Ba4Fe2CuBi8 (I-42m)

The starting structure is that of La4Cu3Sb8 (I-42m), with the Cu on one of its sites replaced by Fe, La replaced by Ba, and Sb replaced by Bi.

Method
VASP relaxed the atoms and the lattice in PBE, with PBE PAW potentials (Fe_pv, Cu, Ba_sv_GW, Bi), a 520 eV cutoff, Gaussian smearing of 0.1 eV and 4×4×4 k-points along the computed cell's own vectors. The spins are collinear and spin–orbit coupling is left out, so no moment has an orbital part. An atom's moment is the part within a sphere round it, so the atoms' moments needn't add up to the cell's. In a test, such moments on V to Ni lay typically 0.2 to 0.4 μB from measured ordered moments. In a test, a search of spin orders like the one below ended with antiparallel spins for three in four known antiferromagnets, and with parallel ones for seven in eight ferromagnets.

Computing times, on virtual CPUs of a shared server
Method | k-points | Work | Runs | Total CPU time
PBE (VASP) | 4×4×4 | 1 cell of 15 atoms, relaxed | 12 | 7.5 h
A total includes any relaxation, mostly from another method's geometry, and further runs for band edges, spin states, other properties or references, whose cells and meshes can differ.

A machine-learned potential finds that the relaxed structure, once disturbed, distorts and gains about 6 meV per atom or more. The PBE formation energy is against the pure elements, each relaxed by the same method, and has no fitted corrections. In a test on known compounds, such values lay typically 0.05 eV per atom from measured enthalpies, and over 0.18 in one case of ten. It doesn't show whether the crystal is stable against other compounds.

Results
Property | Method and value
Net spin moment of the 15-atom cell | PBE gives 0.00 μB
Formation energy | PBE gives −0.360 eV/atom
Volume | PBE gives 33.65 Å³ per atom

In PBE the state given has antiparallel spins that cancel, and no gap or one of under 0.1 eV. Its spins started with sizes of 3 μB on Fe. The crystal was first relaxed from a start with parallel spins, and one other pattern of signs was then tried at that geometry. That lay 199 meV per atom of Fe below the first state, so it was relaxed in its turn and is the one given. The first had parallel spins, with a net moment of 5.44 μB for this cell. An order that wasn't tried may lie lower. The relaxation kept the symmetry of the atoms and their starting spins. Any distortions of under 0.02 Å were then averaged out.

Structure
The crystal is tetragonal (I-42m). Its 15-atom cell in extended XYZ format, in Å:
15
Lattice="0 -6.6015 0 -6.6015 0 0 3.3007 -3.3007 -11.5817" pbc="T T T"
Fe -3.301 0 0
Fe 0 -3.301 0
Cu -3.301 -3.301 0
Ba -1.683 -4.918 -2.865
Ba -4.918 -1.683 -2.865
Ba -1.617 -8.219 -8.717
Ba 1.617 -4.984 -8.717
Bi -1.725 -4.877 -10.277
Bi 1.725 -8.326 -10.277
Bi -1.576 -1.576 -1.304
Bi -5.025 -5.025 -1.304
Bi 0 -6.601 -5.756
Bi -3.301 -3.301 -5.825
Bi -3.301 -6.601 -5.791
Bi 0 -3.301 -5.791

Spin moments in μB, in the same order of atoms:
PBE: 2.73 −2.73 0.00 0.00 0.00 0.00 0.00 0.00 0.00 0.00 0.00 0.00 0.00 0.00 0.00